Relaxed structures: La2PdZnAs2O2

A uniaxial stress strained La2PdZnAs2O2 along [100]. Positive strain is tensile. The atoms and the rest of the lattice relaxed, so that the only stress is the imposed one.

La2PdZnAs2O2 (P-4m2), relaxed in HSEsol+SOC:
{"group": "P-4m2", "cell": {"a": 4.024, "c": 8.986}, "sites": [["As", "2g", 0, 0.5, 0.8293], ["La", "2g", 0, 0.5, 0.3649], ["O", "1c", 0.5, 0.5, 0.5], ["O", "1d", 0, 0, 0.5], ["Pd", "1a", 0, 0, 0], ["Zn", "1b", 0.5, 0.5, 0]]}

La2PdZnAs2O2 (P-4m2), -0.8% uniaxial strain along [100], relaxed in r2SCAN:
{"group": "Pmm2", "cell": {"a": 4.075, "b": 4.104, "c": 8.977}, "sites": [["As", "1b", 0, 0.5, 0.8322], ["As", "1c", 0.5, 0, 0.1678], ["La", "1b", 0, 0.5, 0.3644], ["La", "1c", 0.5, 0, 0.6358], ["O", "1a", 0, 0, 0.4996], ["O", "1d", 0.5, 0.5, 0.5005], ["Pd", "1a", 0, 0, 0.9991], ["Zn", "1d", 0.5, 0.5, 0.0005]]}

La2PdZnAs2O2 (P-4m2), -0.8% uniaxial strain along [100], relaxed in PBEsol:
{"group": "Pmm2", "cell": {"a": 4.037, "b": 4.067, "c": 8.798}, "sites": [["As", "1b", 0, 0.5, 0.8285], ["As", "1c", 0.5, 0, 0.1716], ["La", "1b", 0, 0.5, 0.3624], ["La", "1c", 0.5, 0, 0.6378], ["O", "1a", 0, 0, 0.4994], ["O", "1d", 0.5, 0.5, 0.5006], ["Pd", "1a", 0, 0, 0.9992], ["Zn", "1d", 0.5, 0.5, 0.0005]]}

La2PdZnAs2O2 (P-4m2), -0.8% uniaxial strain along [100], relaxed in HSE06:
{"group": "Pmm2", "cell": {"a": 4.028, "b": 4.061, "c": 9.173}, "sites": [["As", "1b", 0, 0.5, 0.8298], ["As", "1c", 0.5, 0, 0.1701], ["La", "1b", 0, 0.5, 0.3669], ["La", "1c", 0.5, 0, 0.6336], ["O", "1a", 0, 0, 0.4996], ["O", "1d", 0.5, 0.5, 0.5006], ["Pd", "1a", 0, 0, 0.999], ["Zn", "1d", 0.5, 0.5, 0.0005]]}

La2PdZnAs2O2 (P-4m2), -0.8% uniaxial strain along [100], relaxed in HSEsol+SOC:
{"group": "Pmm2", "cell": {"a": 3.992, "b": 4.025, "c": 9.036}, "sites": [["As", "1b", 0, 0.5, 0.8291], ["As", "1c", 0.5, 0, 0.1708], ["La", "1b", 0, 0.5, 0.3651], ["La", "1c", 0.5, 0, 0.6353], ["O", "1a", 0, 0, 0.4995], ["O", "1d", 0.5, 0.5, 0.5007], ["Pd", "1a", 0, 0, 0.9991], ["Zn", "1d", 0.5, 0.5, 0.0005]]}

La2PdZnAs2O2 (P-4m2), +0.8% uniaxial strain along [100], relaxed in r2SCAN:
{"group": "Pmm2", "cell": {"a": 4.108, "b": 4.14, "c": 8.862}, "sites": [["As", "1b", 0, 0.5, 0.8332], ["As", "1c", 0.5, 0, 0.1668], ["La", "1b", 0, 0.5, 0.3645], ["La", "1c", 0.5, 0, 0.6358], ["O", "1a", 0, 0, 0.4996], ["O", "1d", 0.5, 0.5, 0.5005], ["Pd", "1a", 0, 0, 0.9992], ["Zn", "1d", 0.5, 0.5, 0.0004]]}

La2PdZnAs2O2 (P-4m2), +0.8% uniaxial strain along [100], relaxed in PBEsol:
{"group": "Pmm2", "cell": {"a": 4.072, "b": 4.102, "c": 8.677}, "sites": [["As", "1b", 0, 0.5, 0.8294], ["As", "1c", 0.5, 0, 0.1707], ["La", "1b", 0, 0.5, 0.3624], ["La", "1c", 0.5, 0, 0.6378], ["O", "1a", 0, 0, 0.4995], ["O", "1d", 0.5, 0.5, 0.5005], ["Pd", "1a", 0, 0, 0.9993], ["Zn", "1d", 0.5, 0.5, 0.0005]]}

La2PdZnAs2O2 (P-4m2), +0.8% uniaxial strain along [100], relaxed in HSE06:
{"group": "Pmm2", "cell": {"a": 4.061, "b": 4.093, "c": 9.067}, "sites": [["As", "1b", 0, 0.5, 0.8302], ["As", "1c", 0.5, 0, 0.1695], ["La", "1b", 0, 0.5, 0.367], ["La", "1c", 0.5, 0, 0.6337], ["O", "1a", 0, 0, 0.4998], ["O", "1d", 0.5, 0.5, 0.5006], ["Pd", "1a", 0, 0, 0.9989], ["Zn", "1d", 0.5, 0.5, 0.0004]]}

La2PdZnAs2O2 (P-4m2), +0.8% uniaxial strain along [100], relaxed in HSEsol+SOC:
{"group": "Pmm2", "cell": {"a": 4.024, "b": 4.057, "c": 8.931}, "sites": [["As", "1b", 0, 0.5, 0.8295], ["As", "1c", 0.5, 0, 0.1703], ["La", "1b", 0, 0.5, 0.3652], ["La", "1c", 0.5, 0, 0.6354], ["O", "1a", 0, 0, 0.4996], ["O", "1d", 0.5, 0.5, 0.5007], ["Pd", "1a", 0, 0, 0.9989], ["Zn", "1d", 0.5, 0.5, 0.0005]]}

La2PdZnAs2O2 (P-4m2), +1.6% uniaxial strain along [100], relaxed in r2SCAN:
{"group": "Pmm2", "cell": {"a": 4.108, "b": 4.173, "c": 8.811}, "sites": [["As", "1b", 0, 0.5, 0.8336], ["As", "1c", 0.5, 0, 0.1664], ["La", "1b", 0, 0.5, 0.3647], ["La", "1c", 0.5, 0, 0.6358], ["O", "1a", 0, 0, 0.4992], ["O", "1d", 0.5, 0.5, 0.501], ["Pd", "1a", 0, 0, 0.9985], ["Zn", "1d", 0.5, 0.5, 0.0008]]}

La2PdZnAs2O2 (P-4m2), +1.6% uniaxial strain along [100], relaxed in PBEsol:
{"group": "Pmm2", "cell": {"a": 4.075, "b": 4.134, "c": 8.619}, "sites": [["As", "1b", 0, 0.5, 0.8298], ["As", "1c", 0.5, 0, 0.1703], ["La", "1b", 0, 0.5, 0.3625], ["La", "1c", 0.5, 0, 0.6378], ["O", "1a", 0, 0, 0.499], ["O", "1d", 0.5, 0.5, 0.501], ["Pd", "1a", 0, 0, 0.9986], ["Zn", "1d", 0.5, 0.5, 0.0009]]}

La2PdZnAs2O2 (P-4m2), +1.6% uniaxial strain along [100], relaxed in HSE06:
{"group": "Pmm2", "cell": {"a": 4.059, "b": 4.126, "c": 9.024}, "sites": [["As", "1b", 0, 0.5, 0.8304], ["As", "1c", 0.5, 0, 0.1691], ["La", "1b", 0, 0.5, 0.3674], ["La", "1c", 0.5, 0, 0.6339], ["O", "1a", 0, 0, 0.4995], ["O", "1d", 0.5, 0.5, 0.5012], ["Pd", "1a", 0, 0, 0.9977], ["Zn", "1d", 0.5, 0.5, 0.0008]]}

La2PdZnAs2O2 (P-4m2), +1.6% uniaxial strain along [100], relaxed in HSEsol+SOC:
{"group": "Pmm2", "cell": {"a": 4.024, "b": 4.089, "c": 8.881}, "sites": [["As", "1b", 0, 0.5, 0.8297], ["As", "1c", 0.5, 0, 0.17], ["La", "1b", 0, 0.5, 0.3655], ["La", "1c", 0.5, 0, 0.6356], ["O", "1a", 0, 0, 0.4992], ["O", "1d", 0.5, 0.5, 0.5013], ["Pd", "1a", 0, 0, 0.9978], ["Zn", "1d", 0.5, 0.5, 0.001]]}

La2PdZnAs2O2 (P-4m2), +1.6% uniaxial strain along [100], other dimensions held, relaxed in r2SCAN:
{"group": "Pmm2", "cell": {"a": 4.108, "b": 4.173, "c": 8.915}, "sites": [["As", "1b", 0, 0.5, 0.8342], ["As", "1c", 0.5, 0, 0.1658], ["La", "1b", 0, 0.5, 0.3658], ["La", "1c", 0.5, 0, 0.6351], ["O", "1a", 0, 0, 0.4994], ["O", "1d", 0.5, 0.5, 0.501], ["Pd", "1a", 0, 0, 0.998], ["Zn", "1d", 0.5, 0.5, 0.0008]]}

La2PdZnAs2O2 (P-4m2), +1.6% uniaxial strain along [100], other dimensions held, relaxed in PBEsol:
{"group": "Pmm2", "cell": {"a": 4.069, "b": 4.134, "c": 8.738}, "sites": [["As", "1b", 0, 0.5, 0.8305], ["As", "1c", 0.5, 0, 0.1696], ["La", "1b", 0, 0.5, 0.3636], ["La", "1c", 0.5, 0, 0.6368], ["O", "1a", 0, 0, 0.499], ["O", "1d", 0.5, 0.5, 0.5011], ["Pd", "1a", 0, 0, 0.9984], ["Zn", "1d", 0.5, 0.5, 0.001]]}

La2PdZnAs2O2 (P-4m2), +1.6% uniaxial strain along [100], other dimensions held, relaxed in HSE06:
{"group": "Pmm2", "cell": {"a": 4.061, "b": 4.126, "c": 9.121}, "sites": [["As", "1b", 0, 0.5, 0.8311], ["As", "1c", 0.5, 0, 0.1684], ["La", "1b", 0, 0.5, 0.3683], ["La", "1c", 0.5, 0, 0.633], ["O", "1a", 0, 0, 0.4996], ["O", "1d", 0.5, 0.5, 0.5011], ["Pd", "1a", 0, 0, 0.9978], ["Zn", "1d", 0.5, 0.5, 0.0008]]}

La2PdZnAs2O2 (P-4m2), +1.6% uniaxial strain along [100], other dimensions held, relaxed in HSEsol+SOC:
{"group": "Pmm2", "cell": {"a": 4.024, "b": 4.089, "c": 8.98}, "sites": [["As", "1b", 0, 0.5, 0.8303], ["As", "1c", 0.5, 0, 0.1693], ["La", "1b", 0, 0.5, 0.3665], ["La", "1c", 0.5, 0, 0.6347], ["O", "1a", 0, 0, 0.4993], ["O", "1d", 0.5, 0.5, 0.5012], ["Pd", "1a", 0, 0, 0.9978], ["Zn", "1d", 0.5, 0.5, 0.0009]]}
